Computed properties of RhAuAl2 (Fm-3m)

RhAuAl2 was modelled from RhCuAl2 (Fm-3m; itself made from RuRhAl2 by substitution) by replacing Cu by Au.

How was it computed?
Structure relaxed by PBE in the program VASP. Relaxed separately: the machine-learned potential MACE-MPA-0 and LDA (GPAW).

Computing times, on virtual CPUs of a shared server
Method | k-points | One run
PBE (VASP) | 11×11×11 | not given
LDA (GPAW) | 11×11×11 | 46 s on 2 CPUs
r2SCAN (GPAW) | 11×11×11 | 2.1 min on 2 CPUs
MACE-MPA-0 | n/a | under 1 s on 1 CPU
One run is the wall time to compute the 4-atom cell from scratch, at fixed geometry with those k-points, plus any analysis of its bands, orbitals and charges, which differs between methods.

A machine-learned potential finds that this structure, once disturbed, distorts and gains at least 20 meV per atom. The density of states is a broadened average over interpolated bands, and can be 20% or more from the value at the Fermi level itself. The Fermi velocity is from interpolated bands, which at times puts it 10 to 20% too low.

What does the calculation predict?
Formation energy (eV/atom): PBE gives −0.607, MACE-MPA-0 gives −0.595, LDA gives −0.642
Volume per atom (Å³): PBE gives 14.91, MACE-MPA-0 gives 14.76, LDA gives 14.23
Bulk modulus (GPa): PBE gives 160
Density of states at E_F (states/eV per atom): PBE gives 0.39, LDA gives 0.38
Shear modulus (GPa): PBE gives 29
Highest phonon at Γ (cm⁻¹): PBE gives 269, MACE-MPA-0 gives 261, LDA gives 287
Mean Fermi velocity (10⁵ m/s): PBE gives 8.3, LDA gives 8.5

It has no band gap in PBE.

What is known of its stability?
At 0 K, PBE finds no imaginary vibration at the zone centre, though MACE-MPA-0 finds it unstable against strain.

Where are the atoms?
The crystal is cubic (Fm-3m). Its primitive cell in extended XYZ format, in Å:
4
Lattice="3.1008 2.1926 2.1926 3.1008 2.1926 -2.1926 0 4.3852 0" pbc="T T T"
Al 4.651 6.578 0
Al 1.55 2.193 0
Au 0 0 0
Rh 3.101 4.385 0